Relaxed structures: MgSc2Al9

One point defect at a time was put into MgSc2Al9: Sc-on-Mg antisite; Mg-on-Sc antisite. The perfect cell has 48 atoms. Its lattice was held, and the atoms relaxed.

MgSc2Al9 (P4/mmm), relaxed in r2SCAN+D3(BJ)-ATM:
{"group": "P4/mmm", "cell": {"a": 4.068, "c": 12.258}, "sites": [["Al", "1c", 0.5, 0.5, 0], ["Al", "2e", 0, 0.5, 0.5], ["Al", "2h", 0.5, 0.5, 0.3332], ["Al", "4i", 0, 0.5, 0.1659], ["Mg", "1a", 0, 0, 0], ["Sc", "2g", 0, 0, 0.3349]]}

A neutral Sc-on-Mg antisite in MgSc2Al9 (P4/mmm), 48-atom cell, relaxed in r2SCAN:
{"group": "I4/mmm", "cell": {"a": 8.172, "c": 24.629}, "sites": [["Al", "8h", 0.2488, 0.2488, 0.5], ["Al", "16m", 0.2497, 0.2497, 0.3334], ["Al", "16n", 0, 0.2486, 0.4169], ["Al", "16n", 0, 0.2502, 0.083], ["Al", "16n", 0, 0.2505, 0.2499], ["Mg", "2b", 0, 0, 0.5], ["Mg", "4c", 0, 0.5, 0], ["Sc", "2a", 0, 0, 0], ["Sc", "4e", 0, 0, 0.1673], ["Sc", "4e", 0, 0, 0.3316], ["Sc", "8g", 0, 0.5, 0.1668]]}

A neutral Sc-on-Mg antisite in MgSc2Al9 (P4/mmm), 48-atom cell, relaxed in PBEsol:
{"group": "I4/mmm", "cell": {"a": 8.155, "c": 24.622}, "sites": [["Al", "8h", 0.2493, 0.2493, 0.5], ["Al", "16m", 0.2497, 0.2497, 0.3332], ["Al", "16n", 0, 0.2487, 0.4164], ["Al", "16n", 0, 0.2497, 0.0834], ["Al", "16n", 0, 0.2505, 0.2499], ["Mg", "2b", 0, 0, 0.5], ["Mg", "4c", 0, 0.5, 0], ["Sc", "2a", 0, 0, 0], ["Sc", "4e", 0, 0, 0.1676], ["Sc", "4e", 0, 0, 0.3313], ["Sc", "8g", 0, 0.5, 0.167]]}

A neutral Sc-on-Mg antisite in MgSc2Al9 (P4/mmm), 48-atom cell, relaxed in r2SCAN+D3(BJ)-ATM:
{"group": "I4/mmm", "cell": {"a": 8.135, "c": 24.515}, "sites": [["Al", "8h", 0.2488, 0.2488, 0.5], ["Al", "16m", 0.2497, 0.2497, 0.3334], ["Al", "16n", 0, 0.2486, 0.4169], ["Al", "16n", 0, 0.2503, 0.083], ["Al", "16n", 0, 0.2505, 0.2499], ["Mg", "2b", 0, 0, 0.5], ["Mg", "4c", 0, 0.5, 0], ["Sc", "2a", 0, 0, 0], ["Sc", "4e", 0, 0, 0.1672], ["Sc", "4e", 0, 0, 0.3317], ["Sc", "8g", 0, 0.5, 0.1668]]}

A neutral Mg-on-Sc antisite in MgSc2Al9 (P4/mmm), 48-atom cell, relaxed in r2SCAN:
{"group": "I4mm", "cell": {"a": 8.172, "c": 24.629}, "sites": [["Al", "8c", 0.2493, 0.2493, 0.1667], ["Al", "8c", 0.2497, 0.2497, 0.3332], ["Al", "8c", 0.2498, 0.2498, 0.5], ["Al", "8d", 0, 0.2483, 0.4168], ["Al", "8d", 0, 0.2486, 0.0836], ["Al", "8d", 0, 0.249, 0.9172], ["Al", "8d", 0, 0.2498, 0.2498], ["Al", "8d", 0, 0.2503, 0.5829], ["Al", "8d", 0, 0.2509, 0.7498], ["Mg", "2a", 0, 0, 0.0006], ["Mg", "2a", 0, 0, 0.1676], ["Mg", "2a", 0, 0, 0.4998], ["Mg", "4b", 0, 0.5, 0.4998], ["Sc", "2a", 0, 0, 0.3321], ["Sc", "2a", 0, 0, 0.6674], ["Sc", "2a", 0, 0, 0.8317], ["Sc", "4b", 0, 0.5, 0.1673], ["Sc", "4b", 0, 0.5, 0.3334]]}

A neutral Mg-on-Sc antisite in MgSc2Al9 (P4/mmm), 48-atom cell, relaxed in PBEsol:
{"group": "I4mm", "cell": {"a": 8.155, "c": 24.622}, "sites": [["Al", "8c", 0.2497, 0.2497, 0.5], ["Al", "8c", 0.2497, 0.2497, 0.333], ["Al", "8c", 0.2497, 0.2497, 0.1669], ["Al", "8d", 0, 0.2481, 0.4161], ["Al", "8d", 0, 0.249, 0.9166], ["Al", "8d", 0, 0.2491, 0.0841], ["Al", "8d", 0, 0.2502, 0.5834], ["Al", "8d", 0, 0.2503, 0.25], ["Al", "8d", 0, 0.2509, 0.7499], ["Mg", "2a", 0, 0, 0.0007], ["Mg", "2a", 0, 0, 0.1679], ["Mg", "2a", 0, 0, 0.4996], ["Mg", "4b", 0, 0.5, 0.4997], ["Sc", "2a", 0, 0, 0.3316], ["Sc", "2a", 0, 0, 0.6677], ["Sc", "2a", 0, 0, 0.8313], ["Sc", "4b", 0, 0.5, 0.1676], ["Sc", "4b", 0, 0.5, 0.3333]]}

A neutral Mg-on-Sc antisite in MgSc2Al9 (P4/mmm), 48-atom cell, relaxed in r2SCAN+D3(BJ)-ATM:
{"group": "I4mm", "cell": {"a": 8.135, "c": 24.515}, "sites": [["Al", "8c", 0.2492, 0.2492, 0.1666], ["Al", "8c", 0.2497, 0.2497, 0.3333], ["Al", "8c", 0.2499, 0.2499, 0.5], ["Al", "8d", 0, 0.2483, 0.4168], ["Al", "8d", 0, 0.2486, 0.0836], ["Al", "8d", 0, 0.2491, 0.9172], ["Al", "8d", 0, 0.2498, 0.2498], ["Al", "8d", 0, 0.2503, 0.5828], ["Al", "8d", 0, 0.2509, 0.7498], ["Mg", "2a", 0, 0, 0.0005], ["Mg", "2a", 0, 0, 0.1676], ["Mg", "2a", 0, 0, 0.4998], ["Mg", "4b", 0, 0.5, 0.4998], ["Sc", "2a", 0, 0, 0.3322], ["Sc", "2a", 0, 0, 0.6673], ["Sc", "2a", 0, 0, 0.8317], ["Sc", "4b", 0, 0.5, 0.1673], ["Sc", "4b", 0, 0.5, 0.3335]]}
